Crystal record: ScAlSb2 (P63mc)

ScAlSb2 was built from GaAlN2 (P63mc; itself made from GaN by substitution) by replacing N by Sb, then replacing Ga by Sc.

r2SCAN+D3(BJ): meta-GGA DFT (VASP), gave the structure
HSE06+D3(BJ): hybrid DFT (VASP), at the r2SCAN+D3(BJ) geometry
rev-vdW-DF2: plane-wave DFT (Quantum ESPRESSO), relaxed for itself
TPSS: meta-GGA DFT (VASP), at the r2SCAN+D3(BJ) geometry

Computing times, on virtual CPUs of a shared Intel Xeon server
Method | k-points | One run
r2SCAN+D3(BJ) (VASP) | 10×10×3 | not given
r2SCAN+D3(BJ) (GPAW) | 10×10×3 | 9.5 min on 8 CPUs
rev-vdW-DF2 (Quantum ESPRESSO) | 10×10×3 | not given
TPSS (VASP) | 10×10×3 | not given
mBEEF (VASP) | 10×10×3 | not given
HSE06+D3(BJ) (VASP) | 6×6×2 | not given
One run is the wall time to compute the 8-atom cell from scratch, at fixed geometry with those k-points, plus any analysis of its bands, orbitals and charges, which differs between methods.

Spin-orbit coupling is left out of the properties listed below, though the crystal holds Sb. The density of states is a broadened average over interpolated bands, and can be 20% or more from the value at the Fermi level itself.

The crystal is hexagonal (P63mc). Its primitive cell in POSCAR format:
ScAlSb2
1.0
4.2293 0 0
-2.1147 3.6627 0
0 0 14.3271
Sb Al Sc
4 2 2
Direct
0.3333 0.6667 0.8657
0 0 0.6056
0.6667 0.3333 0.3657
0 0 0.1056
0 0 0.2857
0 0 0.7857
0.3333 0.6667 0.503
0.6667 0.3333 0.003

Property | Method and value
Band gap (eV) | r2SCAN+D3(BJ) gives 0.10, HSE06+D3(BJ) gives 0.30, rev-vdW-DF2 gives 0.00, TPSS gives 0.00
Formation energy (eV/atom) | r2SCAN+D3(BJ) gives −0.444, rev-vdW-DF2 gives −0.372
Volume per atom (Å³) | r2SCAN+D3(BJ) gives 27.74, rev-vdW-DF2 gives 27.91
Density of states at E_F (states/eV per atom) | rev-vdW-DF2 gives 0.20, TPSS gives 0.16